Relaxed structures: Mo3Si

One point defect at a time was put into Mo3Si: Mo vacancy; Si-on-Mo antisite; O interstitial. The perfect cell has 32 atoms. Its lattice was held, and the atoms relaxed.

A neutral Mo vacancy in Mo3Si (Pm-3n), 32-atom cell, relaxed in PBEsol (Quantum ESPRESSO):
{"group": "I-4m2", "cell": {"a": 9.716, "c": 9.716}, "sites": [["Mo", "2b", 0, 0, 0.5], ["Mo", "2c", 0, 0.5, 0.25], ["Mo", "2d", 0, 0.5, 0.75], ["Mo", "4e", 0, 0, 0.2353], ["Mo", "4f", 0, 0.5, 0.0003], ["Mo", "16j", 0.1246, 0.2499, 0.1262], ["Mo", "16j", 0.1248, 0.2501, 0.6263], ["Si", "8i", 0, 0.2438, 0.8795], ["Si", "8i", 0, 0.2462, 0.3761]]}

A neutral Si-on-Mo antisite in Mo3Si (Pm-3n), 32-atom cell, relaxed in PBEsol (Quantum ESPRESSO):
{"group": "I-4m2", "cell": {"a": 9.716, "c": 9.716}, "sites": [["Mo", "2b", 0, 0, 0.5], ["Mo", "2c", 0, 0.5, 0.25], ["Mo", "2d", 0, 0.5, 0.75], ["Mo", "4e", 0, 0, 0.2432], ["Mo", "4f", 0, 0.5, 0.0006], ["Mo", "16j", 0.1247, 0.2498, 0.625], ["Mo", "16j", 0.1253, 0.2506, 0.1245], ["Si", "2a", 0, 0, 0], ["Si", "8i", 0, 0.2477, 0.3739], ["Si", "8i", 0, 0.2491, 0.8748]]}

A neutral O interstitial in Mo3Si (Pm-3n), 32-atom cell, relaxed in PBEsol (Quantum ESPRESSO):
{"group": "Imm2", "cell": {"a": 9.716, "b": 9.716, "c": 9.716}, "sites": [["Mo", "4c", 0.2472, 0, 0.131], ["Mo", "4c", 0.2481, 0.5, 0.8796], ["Mo", "4c", 0.2491, 0.5, 0.3788], ["Mo", "4c", 0.2499, 0.5, 0.1291], ["Mo", "4d", 0, 0.1292, 0.742], ["Mo", "4d", 0, 0.1389, 0.2719], ["Mo", "4d", 0, 0.3768, 0.7535], ["Mo", "4d", 0, 0.3781, 0.2551], ["Mo", "8e", 0.1255, 0.2536, 0.0015], ["Mo", "8e", 0.1258, 0.252, 0.505], ["O", "2a", 0, 0, 0.1275], ["Si", "2a", 0, 0, 0.5012], ["Si", "2a", 0, 0, 0.9571], ["Si", "2b", 0, 0.5, 0.0035], ["Si", "2b", 0, 0.5, 0.5059], ["Si", "8e", 0.2491, 0.2487, 0.7534]]}
